Hexagonal CoPdGe from first principles

CoPdGe was derived from IrPdGe (P-62m; itself made from PdNiSi by substitution) by replacing Ir by Co.

Structure relaxed by PBE in the program VASP. Also run on that structure: LDA (GPAW). Relaxed separately: the machine-learned potential SevenNet-l3i5.

Computing times, on virtual CPUs of a shared server
Method | k-points | One run
PBE (VASP) | 5×5×8 | not given
LDA (GPAW) | 5×5×8 | 4.4 min on 2 CPUs
SevenNet-l3i5 | n/a | 1.1 s on 1 CPU
One run is the wall time to compute the 9-atom cell from scratch, at fixed geometry with those k-points, plus any analysis of its bands, orbitals and charges, which differs between methods.

The density of states is a broadened average over interpolated bands, and can be 20% or more from the value at the Fermi level itself. The spins were started parallel, and another order may lie lower.

{"space_group": "P-62m (No. 189)", "abc_angstrom": [6.197, 6.197, 3.721], "angles": [90, 90, 120], "sites": [["Ge", "2d", 0.3333, 0.6667, 0.5], ["Ge", "1a", 0, 0, 0], ["Pd", "3f", 0, 0.5919, 0], ["Co", "3g", 0, 0.2475, 0.5]]}

Property | Method and value
Formation energy (eV/atom) | PBE gives −0.255, SevenNet-l3i5 gives −0.325
Spin moment per atom (μB) | PBE gives 0.27, LDA gives 0.17
Volume per atom (Å³) | PBE gives 13.75, SevenNet-l3i5 gives 13.76
Bulk modulus (GPa) | SevenNet-l3i5 gives 165
Density of states at E_F (states/eV per atom) | PBE gives 1.00, LDA gives 1.04

It has no band gap in PBE, and the states at the Fermi level are mainly Co d.

At 0 K, SevenNet-l3i5 finds it unstable, with imaginary vibration in a supercell of 72 atoms (down to 42i cm⁻¹).